Relaxed structures: Mn2IrCoGe2

In Mn2IrCoGe2, one Ir atom in 6 was replaced by Cu or Ru. All runs used one cell of 36 atoms, in which the atoms and the lattice relaxed.

Cu substituting for Ir in Mn2IrCoGe2 (P-6m2), 1 in 6, spin-polarized, relaxed in PBEsol:
{"group": "P-62m", "cell": {"a": 7.157, "c": 10.376}, "sites": [["Co", "6i", 0, 0.6685, 0.2459], ["Cu", "1a", 0, 0, 0], ["Ge", "2e", 0, 0, 0.2549], ["Ge", "3f", 0, 0.6748, 0], ["Ge", "3g", 0, 0.6667, 0.5], ["Ge", "4h", "1/3", "2/3", 0.2495], ["Ir", "1b", 0, 0, 0.5], ["Ir", "2c", "1/3", "2/3", 0], ["Ir", "2d", "1/3", "2/3", 0.5], ["Mn", "6i", 0, 0.3282, 0.1279], ["Mn", "6i", 0, 0.3355, 0.3699]]}

Ru substituting for Ir in Mn2IrCoGe2 (P-6m2), 1 in 6, spin-polarized, relaxed in PBEsol:
{"group": "P-62m", "cell": {"a": 7.191, "c": 10.314}, "sites": [["Co", "6i", 0, 0.3327, 0.2489], ["Ge", "2e", 0, 0, 0.2483], ["Ge", "3f", 0, 0.331, 0], ["Ge", "3g", 0, 0.3333, 0.5], ["Ge", "4h", "1/3", "2/3", 0.2496], ["Ir", "1b", 0, 0, 0.5], ["Ir", "2c", "1/3", "2/3", 0], ["Ir", "2d", "1/3", "2/3", 0.5], ["Mn", "6i", 0, 0.6665, 0.1267], ["Mn", "6i", 0, 0.6665, 0.3692], ["Ru", "1a", 0, 0, 0]]}
